Relaxed structures: TiMnSb

Shear strain was applied to TiMnSb between [001] and [100]. The strain is the decrease of the right angle between them, in hundredths of a radian. Indices refer to the conventional cell of the ordered crystal (P4/nmm). Only the atoms relaxed in the strained cells.

TiMnSb (P4/nmm), +1.12% shear strain between [001] and [100], relaxed in r2SCAN (VASP):
{"group": "P2_1/m", "cell": {"a": 4.122, "b": 4.122, "c": 6.059, "beta": 90.64}, "sites": [["Mn", "2e", 0.2505, 0.25, 0], ["Sb", "2e", 0.2534, 0.75, 0.2697], ["Ti", "2e", 0.247, 0.75, 0.7564]]}

TiMnSb (P4/nmm), +1.12% shear strain between [001] and [100], relaxed in PBEsol (VASP):
{"group": "P2_1/m", "cell": {"a": 4.068, "b": 4.068, "c": 6.042, "beta": 90.64}, "sites": [["Mn", "2e", 0.2504, 0.25, 0], ["Sb", "2e", 0.2537, 0.75, 0.2722], ["Ti", "2e", 0.2467, 0.75, 0.7525]]}

TiMnSb (P4/nmm), +2.25% shear strain between [001] and [100], relaxed in r2SCAN (VASP):
{"group": "P2_1/m", "cell": {"a": 4.122, "b": 4.122, "c": 6.059, "beta": 91.29}, "sites": [["Mn", "2e", 0.251, 0.25, 0], ["Sb", "2e", 0.2569, 0.75, 0.2697], ["Ti", "2e", 0.2439, 0.75, 0.7563]]}

TiMnSb (P4/nmm), +2.25% shear strain between [001] and [100], relaxed in PBEsol (VASP):
{"group": "P2_1/m", "cell": {"a": 4.068, "b": 4.068, "c": 6.043, "beta": 91.29}, "sites": [["Mn", "2e", 0.2508, 0.25, 0], ["Sb", "2e", 0.2575, 0.75, 0.2723], ["Ti", "2e", 0.2432, 0.75, 0.7525]]}

TiMnSb (P4/nmm), +3.38% shear strain between [001] and [100], relaxed in r2SCAN (VASP):
{"group": "P2_1/m", "cell": {"a": 4.122, "b": 4.122, "c": 6.06, "beta": 91.94}, "sites": [["Mn", "2e", 0.2515, 0.25, 0], ["Sb", "2e", 0.2603, 0.75, 0.2698], ["Ti", "2e", 0.2409, 0.75, 0.7562]]}

TiMnSb (P4/nmm), +3.38% shear strain between [001] and [100], relaxed in PBEsol (VASP):
{"group": "P2_1/m", "cell": {"a": 4.068, "b": 4.068, "c": 6.043, "beta": 91.94}, "sites": [["Mn", "2e", 0.2512, 0.25, 0], ["Sb", "2e", 0.2612, 0.75, 0.2724], ["Ti", "2e", 0.2398, 0.75, 0.7525]]}
